Relaxed structures: W3MoSe8

Biaxial strain was applied to W3MoSe8 in the (010) plane. Positive strain is tensile. Indices refer to the conventional cell of the ordered crystal (Pmm2). On the hexagonal axes of the simpler crystal in which Mo and W aren't told apart, (010) is of the type {0001}. The atoms and the rest of the lattice relaxed, so that the only stress is the imposed one.

W3MoSe8 (Pmm2), -1.5% biaxial strain in the (010) plane, relaxed in PBE+D3(BJ) (GPAW):
{"group": "Pmm2", "cell": {"a": 3.228, "b": 12.831, "c": 5.592}, "sites": [["Mo", "1b", 0, 0.5, 0.8325], ["Se", "2g", 0, 0.1328, 0.8333], ["Se", "2g", 0, 0.3678, 0.1661], ["Se", "2h", 0.5, 0.1328, 0.3334], ["Se", "2h", 0.5, 0.3677, 0.6672], ["W", "1a", 0, 0, 0.1666], ["W", "1c", 0.5, 0, 0.6667], ["W", "1d", 0.5, 0.5, 0.3343]]}

W3MoSe8 (Pmm2), -0.75% biaxial strain in the (010) plane, relaxed in PBE+D3(BJ) (GPAW):
{"group": "Pmm2", "cell": {"a": 3.253, "b": 12.793, "c": 5.635}, "sites": [["Mo", "1b", 0, 0.5, 0.8324], ["Se", "2g", 0, 0.1325, 0.8333], ["Se", "2g", 0, 0.3681, 0.1661], ["Se", "2h", 0.5, 0.1325, 0.3334], ["Se", "2h", 0.5, 0.368, 0.6671], ["W", "1a", 0, 0, 0.1666], ["W", "1c", 0.5, 0, 0.6667], ["W", "1d", 0.5, 0.5, 0.3343]]}

W3MoSe8 (Pmm2), +0.75% biaxial strain in the (010) plane, relaxed in PBE+D3(BJ) (GPAW):
{"group": "Pmm2", "cell": {"a": 3.302, "b": 12.719, "c": 5.72}, "sites": [["Mo", "1b", 0, 0.5, 0.8323], ["Se", "2g", 0, 0.1318, 0.8333], ["Se", "2g", 0, 0.3688, 0.1663], ["Se", "2h", 0.5, 0.1318, 0.3334], ["Se", "2h", 0.5, 0.3686, 0.6669], ["W", "1a", 0, 0, 0.1666], ["W", "1c", 0.5, 0, 0.6667], ["W", "1d", 0.5, 0.5, 0.3344]]}

W3MoSe8 (Pmm2), +1.5% biaxial strain in the (010) plane, relaxed in PBE+D3(BJ) (GPAW):
{"group": "Pmm2", "cell": {"a": 3.326, "b": 12.683, "c": 5.762}, "sites": [["Mo", "1b", 0, 0.5, 0.8323], ["Se", "2g", 0, 0.1314, 0.8333], ["Se", "2g", 0, 0.3691, 0.1665], ["Se", "2h", 0.5, 0.1314, 0.3334], ["Se", "2h", 0.5, 0.3689, 0.6668], ["W", "1a", 0, 0, 0.1666], ["W", "1c", 0.5, 0, 0.6667], ["W", "1d", 0.5, 0.5, 0.3344]]}

W3MoSe8 (Pmm2), +1.5% biaxial strain in the (010) plane, other dimensions held, relaxed in PBE+D3(BJ) (GPAW):
{"group": "Pmm2", "cell": {"a": 3.326, "b": 12.755, "c": 5.762}, "sites": [["Mo", "1b", 0, 0.5, 0.8323], ["Se", "2g", 0, 0.1308, 0.8333], ["Se", "2g", 0, 0.3698, 0.1665], ["Se", "2h", 0.5, 0.1308, 0.3334], ["Se", "2h", 0.5, 0.3696, 0.6668], ["W", "1a", 0, 0, 0.1666], ["W", "1c", 0.5, 0, 0.6667], ["W", "1d", 0.5, 0.5, 0.3344]]}
